Crystal record: TiRu4Zn2Ge (P4/mmm)

This crystal was derived from HfRu4Zn2Ge (P4/mmm) by replacing Hf by Ti.

Structure relaxed by r2SCAN in our DFT code. Relaxed separately: the hybrid HSE06 (our DFT code) and PBEsol (our DFT code).

Computing times, on virtual CPUs of a shared AMD EPYC server
Method | k-points | One run
r2SCAN (our DFT code) | 8×8×6 | 55 s on 1 CPU
PBEsol (our DFT code) | 8×8×6 | 44 s on 1 CPU
r2SCAN-L (VASP) | 8×8×6 | not given
rSCAN (VASP) | 8×8×6 | not given
HSE06 (our DFT code) | 7×7×5 | 53 s on 4 CPUs
HSEsol (our DFT code) | 7×7×5 | 44 s on 4 CPUs
One run is the wall time to compute the 8-atom cell from scratch, at fixed geometry with those k-points, plus any analysis of its bands, orbitals and charges, which differs between methods.

The resistivity is only the part that phonons cause in a perfect, ordered crystal, by the Boltzmann equation with harmonic phonons and no thermal expansion. In tests, half of 74 compounds measured 1.1 to 2 times r2SCAN's value, or 1.2 to 2.1 times PBEsol's, in part from their defects. A quarter measured more, carbides often several times as much, and a few about a third less than was computed. The mean over directions is the inverse of the mean conductivity, and is near a polycrystal's value. HSE06 tends to make a metal's bands too wide and its moments too large, so a GGA is often nearer to measurement. The density of states is a broadened average over interpolated bands, and can be 20% or more from the value at the Fermi level itself.

The crystal is tetragonal (P4/mmm). Its primitive cell in extended XYZ format, in Å:
8
Lattice="4.242 0 0 0 4.242 0 0 0 6.0392" pbc="T T T"
Zn 0 0 3.02
Zn 2.121 2.121 0
Ge 2.121 2.121 3.02
Ru 0 2.121 1.561
Ru 0 2.121 4.478
Ru 2.121 0 1.561
Ru 2.121 0 4.478
Ti 0 0 0

Property | r2SCAN | HSE06 | PBEsol
Formation energy (eV/atom) | −0.318 | −0.395 | −0.283
Volume per atom (Å³) | 13.58 | 13.50 | 13.41
Resistivity from phonons at 300 K (mean over directions), in μΩ cm | 19.3 | n/a | 19.0
Bulk modulus (GPa) | n/a | n/a | 229
Density of states at E_F (states/eV per atom) | 0.87 | 0.65 | 0.92
Shear modulus (GPa) | n/a | n/a | 100

It has no band gap in r2SCAN, and the states at the Fermi level are mainly Ru d. It has none in HSE06 or HSEsol either.

At 0 K, r2SCAN finds no imaginary vibration in a supercell of 144 atoms.